Relaxed structures: Ta2V3Ge

In Ta2V3Ge, every V atom was replaced by Ti, Nb or W. Each began in the structure of Ta2V3Ge, and the atoms and the lattice relaxed within its symmetry.

Ta2V3Ge (R-3m), relaxed in PBEsol (our DFT code):
{"group": "R-3m", "cell": {"a": 4.909, "c": 12.622}, "sites": [["Ge", "3a", 0, 0, 0], ["Ta", "6c", 0, 0, 0.3753], ["V", "9d", 0, 0.5, 0.5]]}

Ta2V3Ge (R-3m), relaxed in WC (Quantum ESPRESSO):
{"group": "R-3m", "cell": {"a": 4.914, "c": 12.633}, "sites": [["Ge", "3a", 0, 0, 0], ["Ta", "6c", 0, 0, 0.3753], ["V", "9d", 0, 0.5, 0.5]]}

Ta2V3Ge (R-3m), relaxed in mBEEF (VASP):
{"group": "R-3m", "cell": {"a": 4.918, "c": 12.6}, "sites": [["Ge", "3a", 0, 0, 0], ["Ta", "6c", 0, 0, 0.3745], ["V", "9d", 0, 0.5, 0.5]]}

Ta2V3Ge (R-3m), relaxed in r2SCAN+SOC (our DFT code):
{"group": "R-3m", "cell": {"a": 4.952, "c": 12.648}, "sites": [["Ge", "3a", 0, 0, 0], ["Ta", "6c", 0, 0, 0.375], ["V", "9d", 0, 0.5, 0.5]]}

Ta2V3Ge (R-3m), relaxed in HSE06 (our DFT code):
{"group": "R-3m", "cell": {"a": 4.973, "c": 12.522}, "sites": [["Ge", "3a", 0, 0, 0], ["Ta", "6c", 0, 0, 0.3733], ["V", "9d", 0, 0.5, 0.5]]}

Ta2Ti3Ge (R-3m), unstable to distortion according to a learned potential, relaxed in PBEsol (our DFT code):
{"group": "R-3m", "cell": {"a": 5.077, "c": 13.029}, "sites": [["Ge", "3a", 0, 0, 0], ["Ta", "6c", 0, 0, 0.3692], ["Ti", "9d", 0, 0.5, 0.5]]}

Ta2Ti3Ge (R-3m), unstable to distortion according to a learned potential, relaxed in r2SCAN+SOC (our DFT code):
{"group": "R-3m", "cell": {"a": 5.151, "c": 13.021}, "sites": [["Ge", "3a", 0, 0, 0], ["Ta", "6c", 0, 0, 0.3696], ["Ti", "9d", 0, 0.5, 0.5]]}

Ta2Ti3Ge (R-3m), unstable to distortion according to a learned potential, relaxed in HSE06 (our DFT code):
{"group": "R-3m", "cell": {"a": 5.195, "c": 12.899}, "sites": [["Ge", "3a", 0, 0, 0], ["Ta", "6c", 0, 0, 0.369], ["Ti", "9d", 0, 0.5, 0.5]]}

Ta2Nb3Ge (R-3m), relaxed in PBEsol (our DFT code):
{"group": "R-3m", "cell": {"a": 5.238, "c": 13.175}, "sites": [["Ge", "3a", 0, 0, 0], ["Nb", "9d", 0, 0.5, 0.5], ["Ta", "6c", 0, 0, 0.3743]]}

Ta2Nb3Ge (R-3m), relaxed in r2SCAN+SOC (our DFT code):
{"group": "R-3m", "cell": {"a": 5.277, "c": 13.269}, "sites": [["Ge", "3a", 0, 0, 0], ["Nb", "9d", 0, 0.5, 0.5], ["Ta", "6c", 0, 0, 0.374]]}

Ta2Nb3Ge (R-3m), relaxed in HSE06 (our DFT code):
{"group": "R-3m", "cell": {"a": 5.283, "c": 13.187}, "sites": [["Ge", "3a", 0, 0, 0], ["Nb", "9d", 0, 0.5, 0.5], ["Ta", "6c", 0, 0, 0.3736]]}

Ta2W3Ge (R-3m), relaxed in PBEsol (our DFT code):
{"group": "R-3m", "cell": {"a": 5.19, "c": 12.742}, "sites": [["Ge", "3a", 0, 0, 0], ["Ta", "6c", 0, 0, 0.3774], ["W", "9d", 0, 0.5, 0.5]]}

Ta2W3Ge (R-3m), relaxed in WC (Quantum ESPRESSO):
{"group": "R-3m", "cell": {"a": 5.2, "c": 12.752}, "sites": [["Ge", "3a", 0, 0, 0], ["Ta", "6c", 0, 0, 0.3774], ["W", "9d", 0, 0.5, 0.5]]}

Ta2W3Ge (R-3m), relaxed in mBEEF (VASP):
{"group": "R-3m", "cell": {"a": 5.156, "c": 12.703}, "sites": [["Ge", "3a", 0, 0, 0], ["Ta", "6c", 0, 0, 0.3773], ["W", "9d", 0, 0.5, 0.5]]}

Ta2W3Ge (R-3m), relaxed in r2SCAN+SOC (our DFT code):
{"group": "R-3m", "cell": {"a": 5.213, "c": 12.799}, "sites": [["Ge", "3a", 0, 0, 0], ["Ta", "6c", 0, 0, 0.3771], ["W", "9d", 0, 0.5, 0.5]]}

Ta2W3Ge (R-3m), relaxed in HSE06 (our DFT code):
{"group": "R-3m", "cell": {"a": 5.203, "c": 12.806}, "sites": [["Ge", "3a", 0, 0, 0], ["Ta", "6c", 0, 0, 0.3772], ["W", "9d", 0, 0.5, 0.5]]}

Ta2Ti3Ge (R-3m), held on the lattice of Ta2V3Ge, relaxed in r2SCAN (our DFT code):
{"group": "R-3m", "cell": {"a": 4.958, "c": 12.64}, "sites": [["Ge", "3a", 0, 0, 0], ["Ta", "6c", 0, 0, 0.3703], ["Ti", "9d", 0, 0.5, 0.5]]}

Ta2Ti3Ge (R-3m), held on the lattice of Ta2V3Ge, relaxed in PBEsol (our DFT code):
{"group": "R-3m", "cell": {"a": 4.909, "c": 12.622}, "sites": [["Ge", "3a", 0, 0, 0], ["Ta", "6c", 0, 0, 0.3703], ["Ti", "9d", 0, 0.5, 0.5]]}

Ta2Ti3Ge (R-3m), held on the lattice of Ta2V3Ge, relaxed in r2SCAN+SOC (our DFT code):
{"group": "R-3m", "cell": {"a": 4.952, "c": 12.648}, "sites": [["Ge", "3a", 0, 0, 0], ["Ta", "6c", 0, 0, 0.3703], ["Ti", "9d", 0, 0.5, 0.5]]}

Ta2Ti3Ge (R-3m), held on the lattice of Ta2V3Ge, relaxed in HSE06 (our DFT code):
{"group": "R-3m", "cell": {"a": 4.972, "c": 12.522}, "sites": [["Ge", "3a", 0, 0, 0], ["Ta", "6c", 0, 0, 0.3696], ["Ti", "9d", 0, 0.5, 0.5]]}
